Relaxed structures: MgO

Films of MgO with (110) faces were cut to different thicknesses. Each has the bulk's composition, and bare surfaces. The in-plane lattice was held at the bulk's, and all atoms relaxed.

The (110) surface of MgO (Fm-3m), 16.4 Å film, relaxed in PBEsol:
22
Lattice="2.9799 0 0 0 4.2142 0 0 0 27.8988" pbc="T T F"
O 1.49 0 6.545
Mg 1.49 2.107 6.628
Mg 0 0 7.916
O 0 2.107 7.973
O 1.49 0 9.486
Mg 1.49 2.107 9.505
Mg 0 0 10.959
O 0 2.107 10.968
O 1.49 0 12.46
Mg 1.49 2.107 12.463
Mg 0 0 13.949
O 0 2.107 13.949
O 1.49 0 15.439
Mg 1.49 2.107 15.436
Mg 0 0 16.94
O 0 2.107 16.931
O 1.49 0 18.413
Mg 1.49 2.107 18.394
O 0 2.107 19.926
Mg 0 0 19.983
Mg 1.49 2.107 21.27
O 1.49 0 21.354

The (110) surface of MgO (Fm-3m), 22.3 Å film, relaxed in PBEsol:
30
Lattice="2.9799 0 0 0 4.2142 0 0 0 33.8584" pbc="T T F"
O 1.49 0 6.544
Mg 1.49 2.107 6.628
Mg 0 0 7.916
O 0 2.107 7.972
O 1.49 0 9.486
Mg 1.49 2.107 9.505
Mg 0 0 10.959
O 0 2.107 10.968
O 1.49 0 12.46
Mg 1.49 2.107 12.464
Mg 0 0 13.948
O 0 2.107 13.949
O 1.49 0 15.439
Mg 1.49 2.107 15.44
Mg 0 0 16.929
O 0 2.107 16.929
O 1.49 0 18.419
Mg 1.49 2.107 18.419
Mg 0 0 19.911
O 0 2.107 19.909
O 1.49 0 21.398
Mg 1.49 2.107 21.395
Mg 0 0 22.9
O 0 2.107 22.89
O 1.49 0 24.372
Mg 1.49 2.107 24.353
Mg 0 0 25.942
O 0 2.107 25.886
Mg 1.49 2.107 27.23
O 1.49 0 27.314
